Relaxed structures: ScCu4In

In ScCu4In, one Cu atom in 16 was replaced by Ni, Zn or Ag. All runs used one cell of 24 atoms, in which the atoms and the lattice relaxed.

ScCu4In (F-43m), relaxed in r2SCAN:
{"group": "F-43m", "cell": {"a": 7.015}, "sites": [["Cu", "16e", 0.1251, 0.1251, 0.6251], ["In", "4c", 0.25, 0.25, 0.25], ["Sc", "4a", 0, 0, 0]]}

ScCu4In (F-43m), relaxed in PBEsol:
{"group": "F-43m", "cell": {"a": 6.974}, "sites": [["Cu", "16e", 0.1251, 0.1251, 0.6251], ["In", "4c", 0.25, 0.25, 0.25], ["Sc", "4a", 0, 0, 0]]}

ScCu4In (F-43m), relaxed in r2SCAN+rVV10:
{"group": "F-43m", "cell": {"a": 6.986}, "sites": [["Cu", "16e", 0.1251, 0.1251, 0.6251], ["In", "4c", 0.25, 0.25, 0.25], ["Sc", "4a", 0, 0, 0]]}

ScCu4In (F-43m), relaxed in HSE06:
{"group": "F-43m", "cell": {"a": 7.079}, "sites": [["Cu", "16e", 0.1252, 0.1252, 0.6252], ["In", "4c", 0.25, 0.25, 0.25], ["Sc", "4a", 0, 0, 0]]}

Ni substituting for Cu in ScCu4In (F-43m), 1 in 16, relaxed in r2SCAN:
{"group": "R3m", "cell": {"a": 9.889, "c": 12.176}, "sites": [["Cu", "9b", 0.0002, 0.5001, 0.3748], ["Cu", "9b", 0.0832, 0.1664, 0.5415], ["Cu", "9b", 0.1661, 0.0831, 0.2083], ["Cu", "18c", 0.0837, 0.4168, 0.5417], ["In", "3a", 0, 0, 0.7491], ["In", "9b", 0.1675, 0.3349, 0.0836], ["Ni", "3a", 0, 0, 0.3747], ["Sc", "3a", 0, 0, 0.0004], ["Sc", "9b", 0.0065, 0.5032, 0.0004]]}

Ni substituting for Cu in ScCu4In (F-43m), 1 in 16, relaxed in PBEsol:
{"group": "R3m", "cell": {"a": 9.834, "c": 12.103}, "sites": [["Cu", "9b", 0.0002, 0.5001, 0.3748], ["Cu", "9b", 0.0832, 0.1664, 0.5415], ["Cu", "9b", 0.1661, 0.0831, 0.2083], ["Cu", "18c", 0.0837, 0.4168, 0.5417], ["In", "3a", 0, 0, 0.7491], ["In", "9b", 0.1675, 0.3349, 0.0836], ["Ni", "3a", 0, 0, 0.3747], ["Sc", "3a", 0, 0, 0.0003], ["Sc", "9b", 0.0064, 0.5032, 0.0004]]}

Ni substituting for Cu in ScCu4In (F-43m), 1 in 16, relaxed in r2SCAN+rVV10:
{"group": "R3m", "cell": {"a": 9.85, "c": 12.124}, "sites": [["Cu", "9b", 0.0002, 0.5001, 0.3748], ["Cu", "9b", 0.0832, 0.1663, 0.5415], ["Cu", "9b", 0.1661, 0.0831, 0.2083], ["Cu", "18c", 0.0837, 0.4168, 0.5417], ["In", "3a", 0, 0, 0.7492], ["In", "9b", 0.1675, 0.3349, 0.0836], ["Ni", "3a", 0, 0, 0.3747], ["Sc", "3a", 0, 0, 0.0004], ["Sc", "9b", 0.0062, 0.5031, 0.0004]]}

Ni substituting for Cu in ScCu4In (F-43m), 1 in 16, relaxed in HSE06:
{"group": "R3m", "cell": {"a": 9.972, "c": 12.303}, "sites": [["Cu", "9b", 0.0005, 0.5003, 0.3747], ["Cu", "9b", 0.0831, 0.1661, 0.5413], ["Cu", "9b", 0.166, 0.083, 0.2083], ["Cu", "18c", 0.0837, 0.4168, 0.5417], ["In", "3a", 0, 0, 0.7491], ["In", "9b", 0.1675, 0.335, 0.0838], ["Ni", "3a", 0, 0, 0.3742], ["Sc", "3a", 0, 0, 0.0006], ["Sc", "9b", 0.0092, 0.5046, 0.0006]]}

Zn substituting for Cu in ScCu4In (F-43m), 1 in 16, relaxed in r2SCAN:
{"group": "R3m", "cell": {"a": 9.958, "c": 12.151}, "sites": [["Cu", "9b", 0.0001, 0.5001, 0.6252], ["Cu", "9b", 0.0836, 0.1671, 0.7916], ["Cu", "9b", 0.1676, 0.0838, 0.4584], ["Cu", "18c", 0.0001, 0.2502, 0.1248], ["In", "3a", 0, 0, 0.2494], ["In", "9b", 0.168, 0.3361, 0.5833], ["Sc", "3a", 0, 0, 0.0013], ["Sc", "9b", 0.0058, 0.5029, 0.9998], ["Zn", "3a", 0, 0, 0.6253]]}

Zn substituting for Cu in ScCu4In (F-43m), 1 in 16, relaxed in PBEsol:
{"group": "R3m", "cell": {"a": 9.9, "c": 12.08}, "sites": [["Cu", "9b", 0.0001, 0.5001, 0.6252], ["Cu", "9b", 0.0836, 0.1671, 0.7916], ["Cu", "9b", 0.1675, 0.0837, 0.4584], ["Cu", "18c", 0.0001, 0.2502, 0.1248], ["In", "3a", 0, 0, 0.2494], ["In", "9b", 0.1681, 0.3362, 0.5833], ["Sc", "3a", 0, 0, 0.0013], ["Sc", "9b", 0.0058, 0.5029, 0.9999], ["Zn", "3a", 0, 0, 0.6253]]}

Zn substituting for Cu in ScCu4In (F-43m), 1 in 16, relaxed in r2SCAN+rVV10:
{"group": "R3m", "cell": {"a": 9.917, "c": 12.1}, "sites": [["Cu", "9b", 0.0002, 0.5001, 0.6251], ["Cu", "9b", 0.0836, 0.1671, 0.7916], ["Cu", "9b", 0.1675, 0.0838, 0.4584], ["Cu", "18c", 0.0001, 0.2502, 0.1248], ["In", "3a", 0, 0, 0.2494], ["In", "9b", 0.168, 0.336, 0.5833], ["Sc", "3a", 0, 0, 0.0012], ["Sc", "9b", 0.0057, 0.5029, 0.9998], ["Zn", "3a", 0, 0, 0.6253]]}

Zn substituting for Cu in ScCu4In (F-43m), 1 in 16, relaxed in HSE06:
{"group": "R3m", "cell": {"a": 10.057, "c": 12.268}, "sites": [["Cu", "9b", 0.0002, 0.5001, 0.6252], ["Cu", "9b", 0.0835, 0.1671, 0.7915], ["Cu", "9b", 0.1676, 0.0838, 0.4586], ["Cu", "18c", 0.0001, 0.2502, 0.1248], ["In", "3a", 0, 0, 0.2494], ["In", "9b", 0.168, 0.336, 0.5834], ["Sc", "3a", 0, 0, 0.0015], ["Sc", "9b", 0.0066, 0.5033, 0.9998], ["Zn", "3a", 0, 0, 0.6253]]}

Ag substituting for Cu in ScCu4In (F-43m), 1 in 16, relaxed in r2SCAN:
{"group": "R3m", "cell": {"a": 9.96, "c": 12.298}, "sites": [["Ag", "3a", 0, 0, 0.3751], ["Cu", "9b", 0.0842, 0.1685, 0.5477], ["Cu", "9b", 0.1667, 0.3334, 0.7082], ["Cu", "9b", 0.1679, 0.0839, 0.2022], ["Cu", "18c", 0.0836, 0.4168, 0.5418], ["In", "3a", 0, 0, 0.7517], ["In", "9b", 0.0039, 0.5019, 0.7505], ["Sc", "3a", 0, 0, 0.9976], ["Sc", "9b", 0.168, 0.336, 0.333]]}

Ag substituting for Cu in ScCu4In (F-43m), 1 in 16, relaxed in PBEsol:
{"group": "R3m", "cell": {"a": 9.9, "c": 12.228}, "sites": [["Ag", "3a", 0, 0, 0.3751], ["Cu", "9b", 0.0842, 0.1683, 0.5476], ["Cu", "9b", 0.1667, 0.3333, 0.7082], ["Cu", "9b", 0.1678, 0.0839, 0.2023], ["Cu", "18c", 0.0836, 0.4168, 0.5418], ["In", "3a", 0, 0, 0.7517], ["In", "9b", 0.0037, 0.5018, 0.7504], ["Sc", "3a", 0, 0, 0.9976], ["Sc", "9b", 0.1679, 0.3359, 0.333]]}

Ag substituting for Cu in ScCu4In (F-43m), 1 in 16, relaxed in r2SCAN+rVV10:
{"group": "R3m", "cell": {"a": 9.919, "c": 12.247}, "sites": [["Ag", "3a", 0, 0, 0.3751], ["Cu", "9b", 0.0842, 0.1684, 0.5476], ["Cu", "9b", 0.1667, 0.3334, 0.7082], ["Cu", "9b", 0.1679, 0.0839, 0.2023], ["Cu", "18c", 0.0836, 0.4168, 0.5418], ["In", "3a", 0, 0, 0.7516], ["In", "9b", 0.0038, 0.5019, 0.7505], ["Sc", "3a", 0, 0, 0.9976], ["Sc", "9b", 0.168, 0.3359, 0.333]]}

Ag substituting for Cu in ScCu4In (F-43m), 1 in 16, relaxed in HSE06:
{"group": "R3m", "cell": {"a": 10.05, "c": 12.407}, "sites": [["Ag", "3a", 0, 0, 0.3751], ["Cu", "9b", 0.0843, 0.1685, 0.5473], ["Cu", "9b", 0.1667, 0.3335, 0.7081], ["Cu", "9b", 0.1677, 0.0838, 0.2027], ["Cu", "18c", 0.0837, 0.4167, 0.5419], ["In", "3a", 0, 0, 0.7515], ["In", "9b", 0.0036, 0.5018, 0.7504], ["Sc", "3a", 0, 0, 0.9976], ["Sc", "9b", 0.1678, 0.3356, 0.333]]}
